Relaxed structures from a DFT study of Sb on Ge's site in GeO2 (P42/mnm)

They can include metastable forms, forms that only their symmetry keeps from distorting, and reference structures, such as a clean host or a free molecule. Many lattices were held, and may come from another functional.

A supercell with the defect (23 Ge, 48 O and 1 Sb atoms, charge +1), relaxed in r2SCAN:
72
Lattice="-8.8416 0 0 0 -8.8416 0 -4.4208 -4.4208 8.6625" pbc="T T T"
O -7.455 -7.455 0
O -3.047 -7.502 0
O -5.763 -5.763 0
O -1.339 -5.794 0
Ge -4.421 -4.421 0
Ge 0 -4.421 0
O -3.078 -3.078 0
O -7.502 -3.047 0
O -1.386 -1.386 0
O -5.795 -1.339 0
Ge -4.421 0 0
Sb 0 0 0
O -5.277 -7.976 1.443
O -7.976 -5.277 1.443
O -3.568 -5.274 1.439
O -5.274 -3.567 1.439
O -0.865 -3.564 1.443
O -3.565 -0.865 1.443
O -0.877 -7.964 1.509
Ge -6.602 -6.602 1.463
Ge -2.24 -6.601 1.453
Ge -6.602 -2.24 1.453
Ge -2.239 -2.239 1.463
O -7.965 -0.877 1.509
O -10.196 -10.195 2.885
O -5.767 -10.197 2.889
Ge -8.842 -8.841 2.948
Ge -4.421 -8.841 2.89
O -7.488 -7.487 2.885
O -3.074 -7.486 2.889
O -10.197 -5.767 2.889
O -5.764 -5.764 2.897
Ge -8.842 -4.421 2.89
Ge -4.421 -4.421 2.881
O -7.486 -3.074 2.889
O -3.078 -3.077 2.897
O -7.98 -9.704 4.349
O -3.56 -9.702 4.331
O -9.704 -7.98 4.349
O -5.281 -7.981 4.331
Ge -6.631 -6.631 4.331
Ge -2.21 -6.631 4.331
O -7.981 -5.281 4.331
O -3.559 -5.282 4.314
O -9.702 -3.56 4.331
O -5.283 -3.558 4.314
Ge -6.631 -2.21 4.331
Ge -2.21 -2.21 4.331
Ge -4.421 -4.421 5.714
O -10.185 -10.185 5.766
O -5.777 -10.188 5.774
Ge -8.842 -8.842 5.781
Ge -4.421 -8.841 5.772
O -7.498 -7.498 5.766
O -3.065 -7.495 5.774
O -10.188 -5.777 5.774
O -5.775 -5.775 5.777
Ge -8.842 -4.421 5.772
O -7.495 -3.065 5.774
O -3.067 -3.067 5.777
O -9.698 -12.397 7.22
O -5.298 -12.385 7.154
Ge -11.023 -11.023 7.199
Ge -6.661 -11.022 7.209
O -12.397 -9.698 7.22
O -7.988 -9.695 7.223
O -9.695 -7.988 7.223
O -5.286 -7.985 7.22
Ge -11.022 -6.661 7.209
Ge -6.66 -6.66 7.199
O -12.385 -5.298 7.153
O -7.985 -5.286 7.22

A supercell with the defect (63 Ge, 128 O and 1 Sb atoms, charge +1), relaxed in r2SCAN:
192
Lattice="-8.8416 -8.8416 0 8.8416 -8.8416 0 0 -8.8416 11.55" pbc="T T T"
O -1.338 -14.638 0
Ge 0.005 -13.26 0
O -3.073 -11.914 0
O 1.356 -11.915 0
O -5.797 -10.18 0
O -1.354 -10.196 0
O 3.073 -10.197 0
Ge -4.418 -8.836 0
Ge 0 -8.842 0
Ge 4.418 -8.847 0
O -7.457 -7.457 0
O -3.073 -7.486 0
O 1.354 -7.488 0
O 5.797 -7.504 0
O -5.766 -5.766 0
O -1.356 -5.768 0
O 3.073 -5.769 0
Ge -4.421 -4.421 0
Ge -0.005 -4.423 0
Ge 4.421 -4.421 0
O -3.075 -3.075 0
O 1.338 -3.045 0
O -1.385 -1.385 0
Sb 0 0 0
O -3.568 -14.115 1.443
O 0.862 -14.129 1.445
O -5.273 -12.41 1.443
O -0.861 -12.413 1.441
O 3.564 -12.405 1.446
Ge -2.211 -11.052 1.442
Ge 2.211 -11.053 1.444
O -3.571 -9.703 1.441
O 0.86 -9.702 1.439
O 5.287 -9.704 1.445
O -5.287 -7.98 1.445
O -0.86 -7.981 1.439
O 3.571 -7.98 1.441
Ge -2.211 -6.63 1.444
Ge 2.211 -6.631 1.442
O -3.564 -5.278 1.446
O 0.861 -5.27 1.441
O -0.862 -3.555 1.445
O -0.876 -16.806 1.512
Ge -2.242 -15.441 1.456
Ge 2.24 -15.443 1.468
Ge -6.6 -11.084 1.456
Ge 6.602 -11.082 1.468
O -7.965 -9.718 1.512
O -3.074 -16.326 2.893
O 1.351 -16.332 2.892
O -1.357 -14.609 2.893
O 3.074 -14.609 2.905
Ge -4.421 -13.262 2.899
Ge 0 -13.261 2.89
Ge 4.421 -13.263 2.892
O -7.484 -11.915 2.893
O -3.072 -11.914 2.884
O 1.353 -11.914 2.884
O 5.768 -11.915 2.905
O -5.768 -10.199 2.893
O -1.354 -10.195 2.881
O 3.072 -10.195 2.885
O 7.49 -10.193 2.892
Ge -4.419 -8.841 2.89
Ge 0 -8.842 2.876
Ge 4.419 -8.842 2.89
O -3.072 -7.489 2.884
O 1.354 -7.488 2.881
O -1.353 -5.769 2.885
O 3.072 -5.769 2.884
Ge 0 -4.422 2.89
Ge 0 -17.683 2.961
O 3.558 -16.826 4.332
Ge -2.216 -15.467 4.341
Ge 2.207 -15.476 4.346
O -3.563 -14.12 4.335
O 0.856 -14.126 4.332
O 5.28 -14.122 4.331
O -5.279 -12.404 4.335
O -0.859 -12.403 4.33
O 3.562 -12.403 4.331
O 7.985 -12.399 4.332
Ge -6.625 -11.058 4.341
Ge -2.211 -11.053 4.325
Ge 2.212 -11.054 4.327
Ge 6.634 -11.049 4.346
O -3.562 -9.7 4.33
O 0.861 -9.702 4.316
O 5.284 -9.698 4.332
O -0.86 -7.981 4.315
O 3.562 -7.983 4.33
Ge -2.212 -6.63 4.327
Ge 2.211 -6.63 4.325
O 0.859 -5.28 4.33
O 0.862 -18.546 4.361
O -0.863 -16.82 4.361
Ge 0 -8.841 5.743
O -1.35 -19.033 5.786
Ge 0 -17.683 5.807
O -3.071 -16.33 5.78
O 1.35 -16.334 5.786
O -5.773 -14.614 5.771
O -1.353 -14.612 5.78
O 3.069 -14.614 5.779
Ge -4.421 -13.262 5.779
Ge 0 -13.262 5.775
Ge 4.421 -13.263 5.771
O -7.489 -11.913 5.78
O -3.069 -11.911 5.771
O 1.353 -11.913 5.77
O 5.773 -11.911 5.779
O -5.77 -10.194 5.78
O -1.35 -10.191 5.764
O 3.071 -10.194 5.77
Ge -4.421 -8.842 5.775
Ge 4.421 -8.842 5.775
O -3.071 -7.489 5.77
O 1.35 -7.492 5.764
O -1.353 -5.77 5.77
Ge 0 -4.421 5.775
O -0.859 -21.245 7.22
Ge -2.211 -19.895 7.225
Ge 2.212 -19.895 7.223
O -3.562 -18.542 7.22
O 0.86 -18.544 7.235
O -5.284 -16.826 7.218
O -0.86 -16.822 7.234
O 3.562 -16.824 7.22
Ge -6.634 -15.476 7.204
Ge -2.212 -15.471 7.223
Ge 2.211 -15.472 7.225
Ge 6.625 -15.467 7.209
O -7.985 -14.126 7.218
O -3.562 -14.121 7.219
O 0.859 -14.122 7.22
O 5.279 -14.12 7.215
O -5.28 -12.403 7.219
O -0.856 -12.399 7.218
O 3.563 -12.405 7.215
Ge 2.217 -11.058 7.209
Ge -2.207 -11.049 7.204
O -3.558 -9.698 7.218
O 0.863 -9.704 7.189
O -0.862 -7.979 7.189
O -5.768 -14.609 8.645
O -3.074 -11.915 8.645
Ge 0 -8.842 8.589
Ge 0 -22.102 8.66
O -3.072 -20.755 8.666
O 1.353 -20.756 8.666
O -1.354 -19.037 8.669
O 3.072 -19.036 8.666
Ge -4.419 -17.683 8.66
Ge 0 -17.683 8.674
Ge 4.419 -17.684 8.66
O -7.49 -16.332 8.658
O -3.072 -16.33 8.666
O 1.354 -16.33 8.669
O 5.768 -16.326 8.657
O -1.353 -14.611 8.666
O 3.072 -14.611 8.666
O 7.484 -14.609 8.657
Ge -4.421 -13.262 8.658
Ge 0 -13.264 8.66
Ge 4.421 -13.263 8.651
O 1.357 -11.916 8.657
O -1.351 -10.193 8.658
O 3.074 -10.199 8.657
O 7.965 -16.807 10.038
O 0.876 -9.718 10.038
O 0.862 -22.97 10.105
O -0.861 -21.254 10.109
O 3.564 -21.247 10.104
Ge -2.211 -19.894 10.108
Ge 2.211 -19.894 10.106
O -3.571 -18.545 10.109
O 0.86 -18.543 10.111
O 5.287 -18.545 10.105
O -5.287 -16.821 10.105
O -0.86 -16.823 10.111
O 3.571 -16.822 10.109
Ge -2.211 -15.472 10.106
Ge 2.211 -15.472 10.108
Ge -6.602 -15.443 10.082
Ge 6.6 -15.441 10.094
O -3.564 -14.12 10.104
O 0.861 -14.112 10.109
O 5.273 -14.115 10.107
O -0.862 -12.396 10.105
O 3.568 -12.41 10.107
Ge -2.24 -11.082 10.082
Ge 2.242 -11.084 10.094

A supercell with the defect (23 Ge, 48 O and 1 Sb atoms, charge +1), relaxed in HSE06:
72
Lattice="-8.834 0 0 0 -8.834 0 -4.417 -4.417 8.6365" pbc="T T T"
O -7.452 -7.452 0
O -3.045 -7.493 0
O -5.761 -5.761 0
O -1.341 -5.789 0
Ge -4.417 -4.417 0
Ge 0 -4.417 0
O -3.073 -3.073 0
O -7.493 -3.045 0
O -1.382 -1.382 0
O -5.789 -1.341 0
Ge -4.417 0 0
Sb 0 0 0
O -5.272 -7.971 1.438
Ge -2.239 -6.595 1.449
O -7.971 -5.272 1.438
O -3.566 -5.268 1.435
O -5.268 -3.566 1.435
O -0.863 -3.562 1.438
Ge -6.595 -2.239 1.449
O -3.562 -0.863 1.438
O -0.874 -7.96 1.501
Ge -6.598 -6.598 1.459
Ge -2.236 -2.236 1.459
O -7.96 -0.874 1.5
O -10.188 -10.188 2.877
O -5.764 -10.19 2.88
Ge -8.834 -8.834 2.938
Ge -4.417 -8.834 2.881
O -7.48 -7.48 2.877
O -3.07 -7.478 2.88
O -10.19 -5.764 2.88
O -5.76 -5.76 2.887
Ge -8.834 -4.417 2.881
Ge -4.417 -4.417 2.873
O -7.478 -3.07 2.88
O -3.074 -3.074 2.887
O -7.974 -9.694 4.335
O -3.559 -9.693 4.318
O -9.694 -7.974 4.335
O -5.276 -7.976 4.318
Ge -6.626 -6.626 4.318
Ge -2.209 -6.626 4.318
O -7.975 -5.275 4.318
O -3.557 -5.277 4.301
O -9.692 -3.558 4.318
O -5.277 -3.557 4.302
Ge -6.626 -2.209 4.318
Ge -2.209 -2.209 4.318
O -10.177 -10.177 5.749
O -7.491 -7.491 5.749
Ge -4.417 -4.417 5.698
O -5.773 -10.181 5.757
Ge -8.834 -8.834 5.764
Ge -4.417 -8.834 5.755
O -3.061 -7.487 5.757
O -10.181 -5.773 5.757
O -5.771 -5.771 5.76
Ge -8.834 -4.417 5.755
O -7.487 -3.061 5.757
O -3.063 -3.063 5.76
O -5.291 -12.377 7.136
O -12.377 -5.291 7.136
O -9.689 -12.388 7.198
Ge -11.015 -11.015 7.178
Ge -6.656 -11.012 7.188
O -12.388 -9.689 7.198
O -7.983 -9.685 7.201
O -9.685 -7.983 7.202
O -5.28 -7.979 7.198
Ge -11.012 -6.656 7.188
Ge -6.653 -6.653 7.178
O -7.979 -5.28 7.198

A supercell with the defect (23 Ge, 48 O and 1 Sb atoms, charge +1), relaxed in PBEsol:
72
Lattice="-8.8986 0 0 0 -8.8986 0 -4.4493 -4.4493 8.7285" pbc="T T T"
O -3.064 -7.551 0
O -7.503 -7.503 0
O -5.803 -5.803 0
O -1.348 -5.835 0
Ge -4.449 -4.449 0
Ge 0 -4.449 0
O -7.551 -3.064 0
O -3.096 -3.096 0
O -1.396 -1.396 0
O -5.835 -1.348 0
Ge -4.449 0 0
Sb 0 0 0
O -5.306 -3.592 1.45
O -5.309 -8.029 1.454
O -0.882 -8.017 1.52
Ge -6.645 -6.645 1.475
Ge -2.255 -6.644 1.464
O -8.029 -5.309 1.454
O -3.592 -5.306 1.45
O -0.87 -3.589 1.454
Ge -6.644 -2.255 1.464
Ge -2.253 -2.254 1.475
O -8.017 -0.882 1.52
O -3.589 -0.87 1.454
O -10.263 -10.263 2.908
O -5.806 -10.265 2.911
Ge -4.449 -8.899 2.912
O -7.534 -7.534 2.908
O -3.092 -7.532 2.911
O -10.265 -5.806 2.911
O -5.802 -5.802 2.919
Ge -8.899 -4.449 2.912
Ge -4.449 -4.449 2.903
O -7.532 -3.092 2.911
O -3.096 -3.096 2.919
Ge -8.899 -8.898 2.97
O -3.583 -5.315 4.347
O -5.315 -3.583 4.347
O -8.032 -9.765 4.382
O -3.585 -9.763 4.364
O -9.765 -8.033 4.382
O -5.314 -8.034 4.364
Ge -6.674 -6.674 4.364
Ge -2.225 -6.674 4.364
O -8.034 -5.314 4.364
O -9.763 -3.585 4.364
Ge -6.674 -2.225 4.364
Ge -2.225 -2.225 4.364
O -10.252 -10.252 5.81
O -5.816 -10.256 5.818
Ge -8.899 -8.899 5.825
Ge -4.449 -8.898 5.817
O -7.546 -7.546 5.809
O -3.083 -7.542 5.818
O -10.255 -5.816 5.818
O -5.814 -5.814 5.821
Ge -8.899 -4.449 5.816
Ge -4.449 -4.449 5.759
O -7.542 -3.083 5.818
O -3.085 -3.085 5.821
O -5.331 -12.466 7.208
O -12.466 -5.331 7.208
O -9.759 -12.478 7.275
Ge -11.095 -11.094 7.254
Ge -6.704 -11.093 7.265
O -12.478 -9.759 7.275
O -8.042 -9.756 7.278
O -9.756 -8.042 7.278
O -5.319 -8.038 7.275
Ge -11.093 -6.704 7.265
Ge -6.703 -6.703 7.254
O -8.039 -5.319 7.275
